Relaxed structures: ScCuAl2

In ScCuAl2, every Sc atom was replaced by Ti, Mn or Zr. Each began in the structure of ScCuAl2, and the atoms and the lattice relaxed within its symmetry.

ScCuAl2 (P4/mmm), relaxed in PBEsol (our DFT code):
{"group": "P4/mmm", "cell": {"a": 3.983, "c": 4.004}, "sites": [["Al", "2e", 0, 0.5, 0.5], ["Cu", "1c", 0.5, 0.5, 0], ["Sc", "1a", 0, 0, 0]]}

ScCuAl2 (P4/mmm), relaxed in AM05 (VASP):
{"group": "P4/mmm", "cell": {"a": 3.987, "c": 4.006}, "sites": [["Al", "2e", 0, 0.5, 0.5], ["Cu", "1c", 0.5, 0.5, 0], ["Sc", "1a", 0, 0, 0]]}

ScCuAl2 (P4/mmm), relaxed in revTPSS (VASP):
{"group": "P4/mmm", "cell": {"a": 3.983, "c": 4.017}, "sites": [["Al", "2e", 0, 0.5, 0.5], ["Cu", "1c", 0.5, 0.5, 0], ["Sc", "1a", 0, 0, 0]]}

ScCuAl2 (P4/mmm), relaxed in OFR2 (VASP):
{"group": "P4/mmm", "cell": {"a": 3.981, "c": 4.019}, "sites": [["Al", "2e", 0, 0.5, 0.5], ["Cu", "1c", 0.5, 0.5, 0], ["Sc", "1a", 0, 0, 0]]}

ScCuAl2 (P4/mmm), relaxed in HSE06 (our DFT code):
{"group": "P4/mmm", "cell": {"a": 4.035, "c": 4.043}, "sites": [["Al", "2e", 0, 0.5, 0.5], ["Cu", "1c", 0.5, 0.5, 0], ["Sc", "1a", 0, 0, 0]]}

ScCuAl2 (P4/mmm), relaxed in HISS (our DFT code):
{"group": "P4/mmm", "cell": {"a": 4.029, "c": 4.041}, "sites": [["Al", "2e", 0, 0.5, 0.5], ["Cu", "1c", 0.5, 0.5, 0], ["Sc", "1a", 0, 0, 0]]}

ScCuAl2 (P4/mmm), relaxed in LDA (CP2K):
{"group": "P4/mmm", "cell": {"a": 3.936, "c": 3.955}, "sites": [["Al", "2e", 0, 0.5, 0.5], ["Cu", "1c", 0.5, 0.5, 0], ["Sc", "1a", 0, 0, 0]]}

TiCuAl2 (P4/mmm), relaxed in revTPSS (VASP):
{"group": "P4/mmm", "cell": {"a": 3.913, "c": 3.735}, "sites": [["Al", "2e", 0, 0.5, 0.5], ["Cu", "1c", 0.5, 0.5, 0], ["Ti", "1a", 0, 0, 0]]}

TiCuAl2 (P4/mmm), relaxed in HSE06 (our DFT code):
{"group": "P4/mmm", "cell": {"a": 3.942, "c": 3.754}, "sites": [["Al", "2e", 0, 0.5, 0.5], ["Cu", "1c", 0.5, 0.5, 0], ["Ti", "1a", 0, 0, 0]]}

TiCuAl2 (P4/mmm), relaxed in HISS (our DFT code):
{"group": "P4/mmm", "cell": {"a": 3.935, "c": 3.736}, "sites": [["Al", "2e", 0, 0.5, 0.5], ["Cu", "1c", 0.5, 0.5, 0], ["Ti", "1a", 0, 0, 0]]}

MnCuAl2 (P4/mmm), spin-polarized, relaxed in r2SCAN (our DFT code):
{"group": "P4/mmm", "cell": {"a": 3.909, "c": 3.475}, "sites": [["Al", "2e", 0, 0.5, 0.5], ["Cu", "1c", 0.5, 0.5, 0], ["Mn", "1a", 0, 0, 0]]}

MnCuAl2 (P4/mmm), spin-polarized, relaxed in PBEsol (our DFT code):
{"group": "P4/mmm", "cell": {"a": 3.882, "c": 3.375}, "sites": [["Al", "2e", 0, 0.5, 0.5], ["Cu", "1c", 0.5, 0.5, 0], ["Mn", "1a", 0, 0, 0]]}

MnCuAl2 (P4/mmm), spin-polarized, relaxed in revTPSS (VASP):
{"group": "P4/mmm", "cell": {"a": 3.881, "c": 3.391}, "sites": [["Al", "2e", 0, 0.5, 0.5], ["Cu", "1c", 0.5, 0.5, 0], ["Mn", "1a", 0, 0, 0]]}

MnCuAl2 (P4/mmm), spin-polarized, relaxed in HSE06 (our DFT code):
{"group": "P4/mmm", "cell": {"a": 3.913, "c": 3.689}, "sites": [["Al", "2e", 0, 0.5, 0.5], ["Cu", "1c", 0.5, 0.5, 0], ["Mn", "1a", 0, 0, 0]]}

MnCuAl2 (P4/mmm), spin-polarized, relaxed in HISS (our DFT code):
{"group": "P4/mmm", "cell": {"a": 3.921, "c": 3.705}, "sites": [["Al", "2e", 0, 0.5, 0.5], ["Cu", "1c", 0.5, 0.5, 0], ["Mn", "1a", 0, 0, 0]]}

MnCuAl2 (P4/mmm), spin-polarized, relaxed in LDA (CP2K):
{"group": "P4/mmm", "cell": {"a": 3.847, "c": 3.326}, "sites": [["Al", "2e", 0, 0.5, 0.5], ["Cu", "1c", 0.5, 0.5, 0], ["Mn", "1a", 0, 0, 0]]}

ZrCuAl2 (P4/mmm), relaxed in AM05 (VASP):
{"group": "P4/mmm", "cell": {"a": 4.028, "c": 3.936}, "sites": [["Al", "2e", 0, 0.5, 0.5], ["Cu", "1c", 0.5, 0.5, 0], ["Zr", "1a", 0, 0, 0]]}

ZrCuAl2 (P4/mmm), relaxed in revTPSS (VASP):
{"group": "P4/mmm", "cell": {"a": 4.028, "c": 3.946}, "sites": [["Al", "2e", 0, 0.5, 0.5], ["Cu", "1c", 0.5, 0.5, 0], ["Zr", "1a", 0, 0, 0]]}

ZrCuAl2 (P4/mmm), relaxed in OFR2 (VASP):
{"group": "P4/mmm", "cell": {"a": 4.026, "c": 3.944}, "sites": [["Al", "2e", 0, 0.5, 0.5], ["Cu", "1c", 0.5, 0.5, 0], ["Zr", "1a", 0, 0, 0]]}

ZrCuAl2 (P4/mmm), relaxed in HSE06 (our DFT code):
{"group": "P4/mmm", "cell": {"a": 4.058, "c": 3.977}, "sites": [["Al", "2e", 0, 0.5, 0.5], ["Cu", "1c", 0.5, 0.5, 0], ["Zr", "1a", 0, 0, 0]]}

ZrCuAl2 (P4/mmm), relaxed in HISS (our DFT code):
{"group": "P4/mmm", "cell": {"a": 4.052, "c": 3.975}, "sites": [["Al", "2e", 0, 0.5, 0.5], ["Cu", "1c", 0.5, 0.5, 0], ["Zr", "1a", 0, 0, 0]]}

TiCuAl2 (P4/mmm), held on the lattice of ScCuAl2, relaxed in r2SCAN (our DFT code):
{"group": "P4/mmm", "cell": {"a": 3.997, "c": 4.039}, "sites": [["Al", "2e", 0, 0.5, 0.5], ["Cu", "1c", 0.5, 0.5, 0], ["Ti", "1a", 0, 0, 0]]}

TiCuAl2 (P4/mmm), held on the lattice of ScCuAl2, relaxed in PBEsol (our DFT code):
{"group": "P4/mmm", "cell": {"a": 3.983, "c": 4.004}, "sites": [["Al", "2e", 0, 0.5, 0.5], ["Cu", "1c", 0.5, 0.5, 0], ["Ti", "1a", 0, 0, 0]]}

TiCuAl2 (P4/mmm), held on the lattice of ScCuAl2, relaxed in revTPSS (VASP):
{"group": "P4/mmm", "cell": {"a": 3.983, "c": 4.016}, "sites": [["Al", "2e", 0, 0.5, 0.5], ["Cu", "1c", 0.5, 0.5, 0], ["Ti", "1a", 0, 0, 0]]}

TiCuAl2 (P4/mmm), held on the lattice of ScCuAl2, relaxed in OFR2 (VASP):
{"group": "P4/mmm", "cell": {"a": 3.982, "c": 4.018}, "sites": [["Al", "2e", 0, 0.5, 0.5], ["Cu", "1c", 0.5, 0.5, 0], ["Ti", "1a", 0, 0, 0]]}

TiCuAl2 (P4/mmm), held on the lattice of ScCuAl2, relaxed in HSE06 (our DFT code):
{"group": "P4/mmm", "cell": {"a": 4.035, "c": 4.043}, "sites": [["Al", "2e", 0, 0.5, 0.5], ["Cu", "1c", 0.5, 0.5, 0], ["Ti", "1a", 0, 0, 0]]}

TiCuAl2 (P4/mmm), held on the lattice of ScCuAl2, relaxed in HISS (our DFT code):
{"group": "P4/mmm", "cell": {"a": 4.029, "c": 4.04}, "sites": [["Al", "2e", 0, 0.5, 0.5], ["Cu", "1c", 0.5, 0.5, 0], ["Ti", "1a", 0, 0, 0]]}

TiCuAl2 (P4/mmm), held on the lattice of ScCuAl2, relaxed in LDA (CP2K):
{"group": "P4/mmm", "cell": {"a": 3.936, "c": 3.954}, "sites": [["Al", "2e", 0, 0.5, 0.5], ["Cu", "1c", 0.5, 0.5, 0], ["Ti", "1a", 0, 0, 0]]}
